Relaxed structures: In2AlAs3

In In2AlAs3, every In atom was replaced by Ga or Sb. Each began in the structure of In2AlAs3, and the atoms and the lattice relaxed within its symmetry.

Sb2AlAs3 (P3m1), unstable to distortion according to a learned potential, relaxed in PBE (GPAW):
{"group": "P3m1", "cell": {"a": 3.984, "c": 13.992}, "sites": [["Al", "1a", 0, 0, 0.2376], ["As", "1a", 0, 0, 0.0506], ["As", "1b", "1/3", "2/3", 0.2876], ["As", "1c", "2/3", "1/3", 0.6662], ["Sb", "1b", "1/3", "2/3", 0.5608], ["Sb", "1c", "2/3", "1/3", 0.9472]]}

Sb2AlAs3 (P3m1), held on the lattice of In2AlAs3, relaxed in PBE (GPAW):
{"group": "P3m1", "cell": {"a": 4.26, "c": 10.445}, "sites": [["Al", "1a", 0, 0, 0.3224], ["As", "1a", 0, 0, 0.0523], ["As", "1b", "1/3", "2/3", 0.2418], ["As", "1c", "2/3", "1/3", 0.6673], ["Sb", "1b", "1/3", "2/3", 0.537], ["Sb", "1c", "2/3", "1/3", 0.9292]]}
